Relaxed structures: SrTiO3

Films of SrTiO3 with (11-20) faces were cut to different thicknesses. Each has the bulk's composition, and bare surfaces. Indices refer to the conventional cell of the ordered crystal (R-3). The in-plane lattice was held at the bulk's, and all atoms relaxed.

The (11-20) surface of SrTiO3 (R-3), 5.4 Å film, relaxed in HSE06:
20
Lattice="8.1417 -0.0433 0 -1.0581 6.0385 0 0 0 17.9757" pbc="T T F"
O 2.017 1.968 6.621
O 4.204 5.232 6.875
Sr 4.619 1.482 7.325
O 7.236 1.037 7.427
Sr 2.007 4.262 7.564
Ti 0.97 1.135 7.776
Ti 5.733 5.271 7.848
O -0.38 5.237 7.921
O 5.507 3.372 8.453
O 2.697 0.593 8.829
O 0.844 2.405 9.147
O 5.119 5.621 9.523
Ti 4.892 3.722 10.127
O 2.863 3.799 10.055
Ti 2.572 1.863 10.2
Sr 0.477 4.774 10.412
O 4.447 1.918 10.549
Sr 7.064 1.472 10.651
O 6.421 3.761 11.1
O 1.525 1.029 11.354

The (11-20) surface of SrTiO3 (R-3), 5.4 Å film, relaxed in PBEsol:
20
Lattice="8.1006 -0.0001 0 -1.0209 5.9919 0 0 0 17.9757" pbc="T T F"
O 2.062 1.952 6.63
O 4.21 5.199 6.865
O 7.204 1.075 7.441
Sr 4.59 1.473 7.4
Sr 2.025 4.234 7.568
Ti 0.982 1.125 7.776
Ti 5.739 5.249 7.846
O -0.328 5.176 7.934
O 5.547 3.36 8.471
O 2.688 0.574 8.846
O 0.851 2.422 9.13
O 5.072 5.628 9.504
O 2.847 3.811 10.042
Ti 4.88 3.739 10.13
Ti 2.558 1.871 10.199
Sr 0.494 4.754 10.407
O 4.437 1.92 10.535
Sr 7.05 1.523 10.576
O 6.41 3.788 11.111
O 1.478 1.043 11.345

The (11-20) surface of SrTiO3 (R-3), 5.4 Å film, relaxed in r2SCAN:
20
Lattice="8.1513 -0.0164 0 -1.0394 6.0355 0 0 0 17.9757" pbc="T T F"
O 2.05 1.956 6.617
O 4.234 5.215 6.855
O 7.248 1.057 7.422
Sr 4.631 1.481 7.364
Sr 2.02 4.264 7.555
Ti 0.978 1.132 7.773
Ti 5.763 5.272 7.839
O -0.351 5.222 7.935
O 5.568 3.376 8.475
O 2.708 0.587 8.842
O 0.848 2.422 9.134
O 5.099 5.652 9.5
O 2.867 3.823 10.04
Ti 4.905 3.757 10.137
Ti 2.578 1.878 10.203
Sr 0.496 4.781 10.421
Sr 7.076 1.512 10.612
O 4.46 1.936 10.554
O 6.434 3.813 11.121
O 1.506 1.053 11.359

The (11-20) surface of SrTiO3 (R-3), 8.0 Å film, relaxed in HSE06:
30
Lattice="8.1417 -0.0433 0 -1.0581 6.0385 0 0 0 20.6532" pbc="T T F"
O 1.808 2.071 6.558
O 4.651 4.326 6.737
O 7.2 0.843 7.27
Sr 2.194 4.321 7.302
Sr 4.903 1.868 7.408
Ti 0.886 1.082 7.678
O -0.228 5.184 7.833
Ti 5.858 4.992 7.859
O 2.977 0.84 8.738
O 5.901 3.4 8.922
O 0.719 1.999 9.256
O 4.876 5.691 9.278
O 2.851 3.709 9.582
Ti 2.56 1.817 10.195
Sr 0.368 4.395 10.164
Sr 6.716 1.6 10.489
Ti 4.524 4.178 10.458
O 4.233 2.286 11.071
O 2.208 0.304 11.375
O 6.365 3.996 11.397
O 1.182 2.596 11.732
O 4.107 5.155 11.915
O 7.311 0.811 12.82
Ti 1.226 1.004 12.794
Ti 6.198 4.913 12.976
Sr 2.181 4.128 13.245
Sr 4.89 1.674 13.352
O -0.116 5.152 13.384
O 2.433 1.669 13.916
O 5.276 3.924 14.095

The (11-20) surface of SrTiO3 (R-3), 8.0 Å film, relaxed in PBEsol:
30
Lattice="8.1006 -0.0001 0 -1.0209 5.9919 0 0 0 20.6532" pbc="T T F"
O 1.925 2.069 6.63
O 4.649 4.317 6.71
O 7.185 0.903 7.269
Sr 2.22 4.348 7.31
Sr 4.816 1.885 7.479
Ti 0.931 1.078 7.718
Ti 5.852 5.025 7.823
O -0.2 5.12 7.833
O 2.897 0.754 8.785
O 5.859 3.43 8.945
O 4.805 5.73 9.21
O 0.703 1.999 9.288
O 2.861 3.684 9.558
Sr 0.4 4.383 10.148
Ti 2.54 1.799 10.256
Ti 4.54 4.193 10.397
Sr 6.68 1.609 10.505
O 4.219 2.308 11.095
O 2.275 0.262 11.443
O 6.377 3.993 11.366
O 1.221 2.561 11.708
O 4.182 5.238 11.868
O 7.28 0.871 12.82
Ti 1.227 0.967 12.831
Ti 6.148 4.914 12.936
Sr 2.264 4.107 13.175
Sr 4.859 1.644 13.344
O -0.105 5.089 13.384
O 2.43 1.675 13.943
O 5.154 3.923 14.023

The (11-20) surface of SrTiO3 (R-3), 8.0 Å film, relaxed in r2SCAN:
30
Lattice="8.1513 -0.0164 0 -1.0394 6.0355 0 0 0 20.6532" pbc="T T F"
O 1.925 2.064 6.612
O 4.672 4.354 6.693
O 7.234 0.889 7.256
Sr 2.22 4.37 7.291
Sr 4.848 1.877 7.44
Ti 0.926 1.079 7.702
Ti 5.879 5.039 7.815
O -0.212 5.165 7.824
O 2.936 0.767 8.789
O 5.886 3.44 8.926
O 4.841 5.745 9.209
O 0.713 1.995 9.281
O 2.873 3.701 9.557
Sr 0.4 4.406 10.155
Ti 2.562 1.806 10.251
Ti 4.55 4.213 10.402
Sr 6.712 1.613 10.498
O 4.239 2.318 11.096
O 2.271 0.274 11.444
O 6.398 4.025 11.372
O 1.226 2.579 11.728
O 4.176 5.253 11.864
O 7.324 0.854 12.83
Ti 1.233 0.98 12.838
Ti 6.186 4.94 12.951
Sr 2.264 4.142 13.213
Sr 4.892 1.649 13.362
O -0.122 5.13 13.397
O 2.44 1.665 13.96
O 5.187 3.955 14.042

The (11-20) surface of SrTiO3 (R-3), 10.7 Å film, relaxed in HSE06:
40
Lattice="8.1417 -0.0433 0 -1.0581 6.0385 0 0 0 23.3307" pbc="T T F"
O 2.084 1.859 6.631
O 4.342 5.079 6.785
Sr 2.101 4.179 7.277
O 7.3 0.955 7.532
Sr 4.713 1.435 7.567
Ti 1.046 1.004 7.793
O -0.284 5.121 7.798
Ti 5.764 5.115 7.862
O 5.651 3.419 8.728
O 2.756 0.576 8.913
O 0.855 2.163 9.242
O 4.895 5.736 9.395
O 2.872 3.742 9.613
Sr 0.511 4.558 10.126
Sr 6.828 1.757 10.261
Ti 2.522 1.798 10.355
Ti 4.526 4.12 10.379
O 4.311 2.16 10.861
O 6.469 4.071 11.33
O 2.16 0.344 11.558
O 1.382 2.654 11.773
O 4.157 4.922 12
O 7.372 0.794 12.47
Ti 1.02 1.2 12.976
Ti 6.1 4.873 12.952
Sr 4.855 1.197 13.07
Sr 1.973 4.478 13.205
O -0.388 5.294 13.718
O 5.731 3.257 13.935
O 2.687 0.835 14.088
O 0.786 2.422 14.418
O 4.974 5.574 14.603
Ti 2.496 1.993 15.538
O 2.768 3.915 15.533
Ti 4.862 3.877 15.469
Sr 6.971 1.519 15.764
O 4.384 1.999 15.799
Sr 0.383 4.857 16.054
O 6.284 3.913 16.546
O 1.458 1.138 16.7

The (11-20) surface of SrTiO3 (R-3), 10.7 Å film, relaxed in PBEsol:
40
Lattice="8.1006 -0.0001 0 -1.0209 5.9919 0 0 0 23.3307" pbc="T T F"
O 2.134 1.86 6.65
O 4.333 5.087 6.79
Sr 2.114 4.175 7.285
O 7.263 1.01 7.547
Sr 4.675 1.454 7.612
Ti 1.054 1.005 7.795
O -0.244 5.071 7.795
Ti 5.768 5.118 7.864
O 5.666 3.427 8.743
O 2.744 0.544 8.924
O 0.867 2.173 9.24
O 4.876 5.748 9.396
O 2.876 3.729 9.597
Sr 0.528 4.534 10.126
Sr 6.822 1.779 10.268
Ti 2.526 1.791 10.356
Ti 4.529 4.125 10.373
O 4.324 2.15 10.845
O 6.465 4.071 11.324
O 2.17 0.339 11.576
O 1.37 2.657 11.755
O 4.154 4.917 12.007
O 7.317 0.846 12.486
Ti 1.014 1.205 12.975
Ti 6.09 4.863 12.957
Sr 4.818 1.216 13.063
Sr 1.991 4.454 13.205
O -0.357 5.259 13.734
O 5.744 3.24 13.934
O 2.673 0.823 14.091
O 0.796 2.452 14.406
O 4.953 5.561 14.588
Ti 2.486 1.991 15.536
O 2.763 3.917 15.536
Ti 4.851 3.87 15.467
Sr 6.965 1.542 15.718
O 4.377 1.986 15.784
Sr 0.405 4.813 16.045
O 6.286 3.901 16.541
O 1.406 1.136 16.681

The (11-20) surface of SrTiO3 (R-3), 10.7 Å film, relaxed in r2SCAN:
40
Lattice="8.1513 -0.0164 0 -1.0394 6.0355 0 0 0 23.3307" pbc="T T F"
O 2.122 1.864 6.623
O 4.364 5.094 6.768
Sr 2.113 4.203 7.258
O 7.309 0.996 7.523
Sr 4.715 1.464 7.576
Ti 1.052 1.01 7.777
O -0.262 5.115 7.779
Ti 5.794 5.139 7.849
O 5.694 3.445 8.731
O 2.764 0.557 8.908
O 0.869 2.172 9.231
O 4.905 5.768 9.385
O 2.891 3.749 9.588
Sr 0.523 4.557 10.119
Ti 2.539 1.793 10.349
Sr 6.855 1.78 10.265
Ti 4.542 4.144 10.366
O 4.337 2.162 10.843
O 6.498 4.092 11.332
O 2.174 0.343 11.568
O 1.381 2.666 11.762
O 4.169 4.937 11.999
O 7.37 0.831 12.487
Ti 1.017 1.217 12.982
Ti 6.125 4.885 12.965
Sr 4.852 1.213 13.065
Sr 1.993 4.488 13.212
O -0.375 5.296 13.743
O 5.763 3.261 13.946
O 2.687 0.838 14.1
O 0.792 2.453 14.422
O 4.973 5.584 14.6
Ti 4.873 3.89 15.482
Ti 2.504 2 15.553
O 2.779 3.93 15.551
Sr 6.993 1.529 15.755
O 4.398 1.997 15.808
Sr 0.404 4.842 16.072
O 6.304 3.934 16.562
O 1.434 1.146 16.708
